Relaxed structures: MnTeMoO6

In a sheet of MnTeMoO6, one O atom in 24 (3-fold site) was replaced by N, S or Cl. All runs used one cell of 36 atoms, in which the atoms and the in-plane lattice relaxed.

A sheet of MnTeMoO6, spin-polarized, relaxed in PBEsol:
36
Lattice="5.3033 5.0366 0 -5.3033 5.0366 0 0 0 20.7436" pbc="T T F"
O -1.117 1.713 6.564
O 1.117 3.323 6.564
O -1.117 6.75 6.564
O 1.117 8.36 6.564
Mo 0 2.518 7.582
Mo 0 7.555 7.582
Te -2.652 5.037 8.123
Te 2.652 5.037 8.123
O 0.948 1.203 8.503
O -0.948 3.834 8.503
O 0.948 6.239 8.503
O -0.948 8.871 8.503
O -3.568 3.927 9.387
O 1.735 3.927 9.387
O -1.735 6.147 9.387
O 3.568 6.147 9.387
Mn 0 0 10.121
Mn 0 5.037 10.121
Mn -2.652 2.518 10.623
Mn 2.652 2.518 10.623
O 0.917 1.408 11.357
O -0.917 3.628 11.357
O 0.917 6.445 11.357
O -0.917 8.665 11.357
O -3.599 3.721 12.241
O 1.704 3.721 12.241
O -1.704 6.352 12.241
O 3.599 6.352 12.241
Te 0 2.518 12.62
Te 0 7.555 12.62
Mo -2.652 5.037 13.161
Mo 2.652 5.037 13.161
O -1.535 4.232 14.18
O 3.768 4.232 14.18
O -3.768 5.842 14.18
O 1.535 5.842 14.18

A sheet of MnTeMoO6, spin-polarized, relaxed in r2SCAN:
36
Lattice="5.3265 5.0756 0 -5.3265 5.0756 0 0 0 20.7436" pbc="T T F"
O -1.103 1.735 6.537
O 1.103 3.341 6.537
O -1.103 6.81 6.537
O 1.103 8.417 6.537
Mo 0 2.538 7.557
Mo 0 7.613 7.557
Te -2.663 5.076 8.126
Te 2.663 5.076 8.126
O 0.968 1.229 8.479
O -0.968 3.847 8.479
O 0.968 6.304 8.479
O -0.968 8.922 8.479
O -3.576 3.977 9.37
O 1.751 3.977 9.37
O -1.751 6.175 9.37
O 3.576 6.175 9.37
Mn 0 0 10.126
Mn 0 5.076 10.126
Mn -2.663 2.538 10.618
Mn 2.663 2.538 10.618
O 0.913 1.439 11.374
O -0.913 3.637 11.374
O 0.913 6.515 11.374
O -0.913 8.712 11.374
O -3.631 3.767 12.264
O 1.695 3.767 12.264
O -1.695 6.385 12.264
O 3.631 6.385 12.264
Te 0 2.538 12.618
Te 0 7.613 12.618
Mo -2.663 5.076 13.186
Mo 2.663 5.076 13.186
O -1.56 4.272 14.207
O 3.766 4.272 14.207
O -3.766 5.879 14.207
O 1.56 5.879 14.207

N substituting for O (3-fold site) in a sheet of MnTeMoO6, 1 in 24, spin-polarized, not the ground state, relaxed in PBEsol:
36
Lattice="5.3301 5.0149 0 -5.3027 4.9859 0 0 0 20.7436" pbc="T T F"
O -1.091 1.846 6.646
O 1.216 3.304 6.551
O -1.07 6.721 6.555
O 1.175 8.34 6.563
Mo 0.101 2.578 7.626
Mo 0.06 7.512 7.569
Te -2.648 5.015 8.126
Te 2.686 4.953 8.187
O 0.93 1.139 8.49
O -0.901 3.91 8.51
O 0.967 6.188 8.503
O -0.882 8.785 8.545
O -3.535 3.877 9.389
O -1.765 6.144 9.433
N 1.672 3.8 9.455
O 3.601 6.091 9.46
Mn 0.078 4.933 10.023
Mn -5.296 4.98 10.107
Mn 2.628 2.529 10.596
Mn 2.673 7.487 10.634
O -0.904 3.601 11.316
O 0.895 6.363 11.296
O 0.905 1.356 11.395
O -0.916 8.634 11.376
O -3.631 3.645 12.243
O 1.76 3.641 12.246
O -1.789 6.355 12.156
O 3.606 6.335 12.292
Te -0.014 2.519 12.619
Te -0.012 7.453 12.583
Mo -2.737 5.041 13.099
Mo 2.72 4.949 13.171
O -1.564 4.307 14.104
O -3.841 5.828 14.148
O 3.848 4.151 14.186
O 1.57 5.703 14.186

N substituting for O (3-fold site) in a sheet of MnTeMoO6, 1 in 24, spin-polarized, not the ground state, relaxed in r2SCAN:
36
Lattice="5.3289 5.0488 0 -5.329 5.0488 0 0 0 20.7436" pbc="T T F"
O 1.183 3.299 6.536
O -1.096 6.775 6.546
O 1.113 8.384 6.547
O -1.073 1.81 6.583
Mo 0.069 2.562 7.592
Mo 0.012 7.573 7.565
Te -2.67 5.053 8.128
Te 2.673 5.007 8.18
O 0.967 1.169 8.479
O -0.938 3.898 8.47
O 0.948 6.257 8.502
O -0.964 8.85 8.519
O -3.568 3.926 9.359
O -1.769 6.145 9.418
O 3.611 6.159 9.388
N 1.674 3.894 9.474
Mn 0.061 4.985 9.995
Mn -5.323 5.052 10.122
Mn 2.64 2.548 10.603
Mn 2.664 7.552 10.616
O -0.881 3.637 11.324
O 0.867 6.432 11.324
O 0.909 1.415 11.399
O -0.93 8.679 11.366
O -3.656 3.715 12.244
O -1.786 6.4 12.203
O 1.734 3.702 12.334
O 3.61 6.371 12.262
Te -0.011 2.552 12.612
Te -0.029 7.532 12.578
Mo -2.741 5.082 13.137
Mo 2.699 5.04 13.211
O -1.588 4.332 14.141
O 3.84 4.275 14.22
O 1.589 5.837 14.228
O -3.843 5.857 14.181

S substituting for O (3-fold site) in a sheet of MnTeMoO6, 1 in 24, spin-polarized, not the ground state, relaxed in PBEsol:
36
Lattice="5.3427 5.0563 0 -5.3852 5.1012 0 0 0 20.7436" pbc="T T F"
O 0.982 3.343 6.462
O -1.073 6.923 6.538
O 1.142 8.58 6.476
O -1.294 1.809 6.634
Mo 0.047 7.764 7.518
Mo -0.056 2.591 7.58
Te 2.725 5.256 7.96
Te -2.73 5.134 8.083
O 0.864 1.161 8.355
O 1.006 6.441 8.419
O -0.961 9.064 8.4
O -1.075 3.936 8.45
O -3.667 4.003 9.33
O 3.615 6.263 9.328
S 1.593 3.795 9.445
O -1.858 6.191 9.447
Mn 5.301 5.049 10.05
Mn -0.212 5.181 10.195
Mn 2.619 7.605 10.554
Mn -2.626 7.451 10.875
O 0.886 1.376 11.335
O -0.968 3.643 11.44
O 0.889 6.504 11.353
O -0.924 8.685 11.394
O -3.595 3.712 12.249
O 3.585 6.314 12.162
O -1.659 6.303 12.338
O 1.736 3.618 12.436
Te -0.05 2.437 12.62
Te 0.062 7.632 12.654
Mo -2.576 4.946 13.232
Mo 2.665 5.045 13.189
O 3.833 4.373 14.238
O -3.703 5.741 14.235
O 1.554 5.93 14.156
O -1.499 4.093 14.257

S substituting for O (3-fold site) in a sheet of MnTeMoO6, 1 in 24, spin-polarized, not the ground state, relaxed in r2SCAN:
36
Lattice="5.3706 5.1087 0 -5.4005 5.1405 0 0 0 20.7436" pbc="T T F"
O 1.11 8.658 6.422
O 0.97 3.387 6.457
O -1.068 6.985 6.492
O -1.265 1.842 6.59
Mo 0.041 7.833 7.467
Mo -0.061 2.616 7.56
Te 2.729 5.316 7.956
Te -2.732 5.178 8.092
O 0.886 1.199 8.341
O -1.103 3.944 8.443
O 1.058 6.536 8.364
O -0.957 9.126 8.369
O -3.657 4.074 9.339
O 3.638 6.319 9.287
S 1.619 3.88 9.447
O -1.854 6.244 9.41
Mn 5.322 5.099 10.046
Mn -0.237 5.22 10.245
Mn 2.644 7.674 10.543
Mn -2.629 7.511 10.873
O 0.886 1.388 11.366
O 0.903 6.588 11.365
O -0.904 8.745 11.424
O -0.963 3.624 11.461
O 3.626 6.336 12.182
O -3.628 3.746 12.305
O -1.643 6.307 12.321
O 1.73 3.649 12.47
Te -0.053 2.433 12.628
Te 0.086 7.701 12.655
Mo 2.695 5.064 13.211
Mo -2.596 5.007 13.261
O 1.608 5.952 14.185
O -1.53 4.182 14.301
O 3.858 4.392 14.256
O -3.698 5.84 14.251

Cl substituting for O (3-fold site) in a sheet of MnTeMoO6, 1 in 24, spin-polarized, not the ground state, relaxed in PBEsol (doubtful: the cells may differ in a second way, such as a distortion that only some of them made, so their differences needn't come from the stated change):
36
Lattice="5.3553 5.1089 0 -5.3643 5.1172 0 0 0 20.7436" pbc="T T F"
O 0.988 3.483 6.373
O 1.111 8.729 6.393
O -1.026 6.964 6.544
O -1.36 1.899 6.849
Mo 0.101 7.86 7.473
Mo 0.151 2.819 7.665
Te 3.013 5.64 7.753
Te -2.716 5.207 8.096
O 0.882 1.179 8.336
O 1.226 6.616 8.3
O -0.885 9.139 8.387
O -1.021 4.062 8.561
Cl 1.626 3.848 9.384
O -3.622 4.075 9.378
O -1.849 6.312 9.436
O 3.622 6.236 9.451
Mn -0.053 10.175 10.052
Mn -0.324 5.179 10.28
Mn 2.598 7.652 10.519
Mn -2.654 7.442 10.907
O 0.88 6.521 11.299
O 0.863 1.342 11.35
O -0.948 8.694 11.426
O -1.007 3.595 11.47
O 3.607 6.315 12.237
O -3.628 3.661 12.26
O -1.643 6.231 12.308
O 1.726 3.618 12.356
Te -0.073 2.392 12.639
Te 0.063 7.614 12.639
Mo -2.592 4.902 13.221
Mo 2.68 4.992 13.182
O 1.538 5.847 14.137
O 3.802 4.267 14.249
O -3.706 5.737 14.207
O -1.54 4.053 14.271
